Relaxed structures: Bi2S3

Sheets with different numbers of (100) layers were taken from layered Bi2S3, stacked as in the bulk. Each sheet stands free in vacuum, and its atoms and in-plane lattice relaxed.

Bi2S3 (Pnma), relaxed in PBE+D3(BJ) (VASP):
{"group": "Pnma", "cell": {"a": 11.143, "b": 3.977, "c": 10.959}, "sites": [["Bi", "4c", 0.0057, 0.25, 0.3248], ["Bi", "4c", 0.1665, 0.75, 0.0316], ["S", "4c", 0.0504, 0.25, 0.8704], ["S", "4c", 0.1227, 0.75, 0.4426], ["S", "4c", 0.2184, 0.25, 0.1958]]}

A sheet of Bi2S3 (Pnma), 1 layer, relaxed in PBE+D3(BJ) (VASP):
10
Lattice="4.0137 0 0 0 8.9622 0 0 0 17.9742" pbc="T T F"
S 1.003 1.056 5.815
Bi 3.01 8.721 7.004
S 3.01 5.058 7.429
Bi 1.003 3.218 7.936
S 3.01 1.445 8.994
S 1.003 7.518 8.98
Bi 3.01 5.744 10.038
S 1.003 3.904 10.545
Bi 1.003 0.241 10.97
S 3.01 7.907 12.159

A sheet of Bi2S3 (Pnma), 2 layers, relaxed in PBE+D3(BJ) (VASP):
20
Lattice="3.9693 0 0 0 10.9241 0 0 0 23.8953" pbc="T T F"
S 0.992 2.05 6.563
Bi 2.977 0.424 7.357
S 2.977 4.949 7.564
S 0.992 9.403 8.56
Bi 0.992 3.701 8.806
Bi 2.977 7.369 9.335
S 2.977 1.415 9.716
S 0.992 6.008 10.574
Bi 0.992 10.552 10.975
S 2.977 8.749 11.626
S 0.992 3.287 12.269
Bi 2.977 5.09 12.92
S 2.977 0.545 13.322
S 0.992 6.877 14.18
Bi 0.992 1.907 14.561
Bi 2.977 9.163 15.089
S 2.977 3.941 15.335
S 0.992 10.411 16.331
Bi 0.992 5.886 16.539
S 2.977 7.512 17.332
